Computed properties of Zn4SnSiO8 (F-43m)

Zn4SnSiO8 was modelled from Mg4SnSiO8 (F-43m; itself made from Mg2SiO4 by substitution) by replacing Mg by Zn.

How was it computed?
VASP relaxed the cell in PBE, with PBE PAW potentials (O, Si, Zn, Sn_d), a 520 eV cutoff, Gaussian smearing of 0.02 eV. A copy was also relaxed with PBE+D3(BJ) (Quantum ESPRESSO).

Computing times, on virtual CPUs of a shared server
Method | k-points | One run
PBE (VASP) | 5×5×5 | not given
PBE+D3(BJ) (Quantum ESPRESSO) | 5×5×5 | 2.1 min on 4 CPUs
One run is the wall time to compute the 14-atom cell from scratch, at fixed geometry with those k-points, plus any analysis of its bands, orbitals and charges, which differs between methods.

Where are the atoms?
The crystal is cubic (F-43m). Its primitive cell in fractional coordinates:
a, b, c = 6.035, 6.035, 6.035 Å; α, β, γ = 60°, 60°, 60°
O 0.1148 0.1148 0.1148
O 0.6555 0.1148 0.1148
O 0.1148 0.1148 0.6555
O 0.1148 0.6555 0.1148
O 0.6166 0.6166 0.6166
O 0.1501 0.6166 0.6166
O 0.6166 0.6166 0.1501
O 0.6166 0.1501 0.6166
Zn 0.3745 0.3745 0.3745
Zn 0.8764 0.3745 0.3745
Zn 0.3745 0.3745 0.8764
Zn 0.3745 0.8764 0.3745
Si 0 0 0
Sn 0.75 0.75 0.75

What does the calculation predict?
Property | PBE | PBE+D3(BJ)
Band gap (eV) | 1.19 | 1.36
Formation energy (eV/atom) | −1.632 | n/a
Volume per atom (Å³) | 11.10 | 10.85
Bulk modulus (GPa) | 157 | n/a
Harmonic-mean electron mass (m_e) | 0.229 | n/a
Shear modulus (GPa) | 40 | n/a

In PBE the gap is nearly direct; the valence edge is mainly O p; the conduction edge is mainly O s and Zn s.

What is known of its stability?
At 0 K, PBE finds no imaginary vibration at the zone centre.